Relaxed structures: ThGa2

Biaxial strain was applied to ThGa2 in the (0001) plane. Positive strain is tensile. The atoms and the rest of the lattice relaxed, so that the only stress is the imposed one.

ThGa2 (P6/mmm), relaxed in PBEsol (our DFT code):
{"group": "P6/mmm", "cell": {"a": 4.22, "c": 4.192}, "sites": [["Ga", "2d", "1/3", "2/3", 0.5], ["Th", "1a", 0, 0, 0]]}

ThGa2 (P6/mmm), relaxed in LDA (VASP):
{"group": "P6/mmm", "cell": {"a": 4.182, "c": 4.181}, "sites": [["Ga", "2d", "1/3", "2/3", 0.5], ["Th", "1a", 0, 0, 0]]}

ThGa2 (P6/mmm), -1.5% biaxial strain in the (0001) plane, relaxed in PBEsol (our DFT code):
{"group": "P6/mmm", "cell": {"a": 4.157, "c": 4.257}, "sites": [["Ga", "2d", "1/3", "2/3", 0.5], ["Th", "1a", 0, 0, 0]]}

ThGa2 (P6/mmm), -1.5% biaxial strain in the (0001) plane, relaxed in LDA (VASP):
{"group": "P6/mmm", "cell": {"a": 4.119, "c": 4.247}, "sites": [["Ga", "2d", "1/3", "2/3", 0.5], ["Th", "1a", 0, 0, 0]]}

ThGa2 (P6/mmm), -1.5% biaxial strain in the (0001) plane, relaxed in r2SCAN (our DFT code):
{"group": "P6/mmm", "cell": {"a": 4.169, "c": 4.354}, "sites": [["Ga", "2d", "1/3", "2/3", 0.5], ["Th", "1a", 0, 0, 0]]}

ThGa2 (P6/mmm), -0.75% biaxial strain in the (0001) plane, relaxed in PBEsol (our DFT code):
{"group": "P6/mmm", "cell": {"a": 4.188, "c": 4.224}, "sites": [["Ga", "2d", "1/3", "2/3", 0.5], ["Th", "1a", 0, 0, 0]]}

ThGa2 (P6/mmm), -0.75% biaxial strain in the (0001) plane, relaxed in LDA (VASP):
{"group": "P6/mmm", "cell": {"a": 4.151, "c": 4.214}, "sites": [["Ga", "2d", "1/3", "2/3", 0.5], ["Th", "1a", 0, 0, 0]]}

ThGa2 (P6/mmm), -0.75% biaxial strain in the (0001) plane, relaxed in r2SCAN (our DFT code):
{"group": "P6/mmm", "cell": {"a": 4.201, "c": 4.324}, "sites": [["Ga", "2d", "1/3", "2/3", 0.5], ["Th", "1a", 0, 0, 0]]}

ThGa2 (P6/mmm), +0.75% biaxial strain in the (0001) plane, relaxed in PBEsol (our DFT code):
{"group": "P6/mmm", "cell": {"a": 4.252, "c": 4.159}, "sites": [["Ga", "2d", "1/3", "2/3", 0.5], ["Th", "1a", 0, 0, 0]]}

ThGa2 (P6/mmm), +0.75% biaxial strain in the (0001) plane, relaxed in LDA (VASP):
{"group": "P6/mmm", "cell": {"a": 4.213, "c": 4.149}, "sites": [["Ga", "2d", "1/3", "2/3", 0.5], ["Th", "1a", 0, 0, 0]]}

ThGa2 (P6/mmm), +0.75% biaxial strain in the (0001) plane, relaxed in r2SCAN (our DFT code):
{"group": "P6/mmm", "cell": {"a": 4.264, "c": 4.26}, "sites": [["Ga", "2d", "1/3", "2/3", 0.5], ["Th", "1a", 0, 0, 0]]}

ThGa2 (P6/mmm), +1.5% biaxial strain in the (0001) plane, relaxed in PBEsol (our DFT code):
{"group": "P6/mmm", "cell": {"a": 4.283, "c": 4.128}, "sites": [["Ga", "2d", "1/3", "2/3", 0.5], ["Th", "1a", 0, 0, 0]]}

ThGa2 (P6/mmm), +1.5% biaxial strain in the (0001) plane, relaxed in LDA (VASP):
{"group": "P6/mmm", "cell": {"a": 4.245, "c": 4.116}, "sites": [["Ga", "2d", "1/3", "2/3", 0.5], ["Th", "1a", 0, 0, 0]]}

ThGa2 (P6/mmm), +1.5% biaxial strain in the (0001) plane, relaxed in r2SCAN (our DFT code):
{"group": "P6/mmm", "cell": {"a": 4.296, "c": 4.229}, "sites": [["Ga", "2d", "1/3", "2/3", 0.5], ["Th", "1a", 0, 0, 0]]}

ThGa2 (P6/mmm), +1.5% biaxial strain in the (0001) plane, other dimensions held, relaxed in PBEsol (our DFT code):
{"group": "P6/mmm", "cell": {"a": 4.283, "c": 4.192}, "sites": [["Ga", "2d", "1/3", "2/3", 0.5], ["Th", "1a", 0, 0, 0]]}

ThGa2 (P6/mmm), +1.5% biaxial strain in the (0001) plane, other dimensions held, relaxed in LDA (VASP):
{"group": "P6/mmm", "cell": {"a": 4.245, "c": 4.181}, "sites": [["Ga", "2d", "1/3", "2/3", 0.5], ["Th", "1a", 0, 0, 0]]}

ThGa2 (P6/mmm), +1.5% biaxial strain in the (0001) plane, other dimensions held, relaxed in r2SCAN (our DFT code):
{"group": "P6/mmm", "cell": {"a": 4.296, "c": 4.291}, "sites": [["Ga", "2d", "1/3", "2/3", 0.5], ["Th", "1a", 0, 0, 0]]}
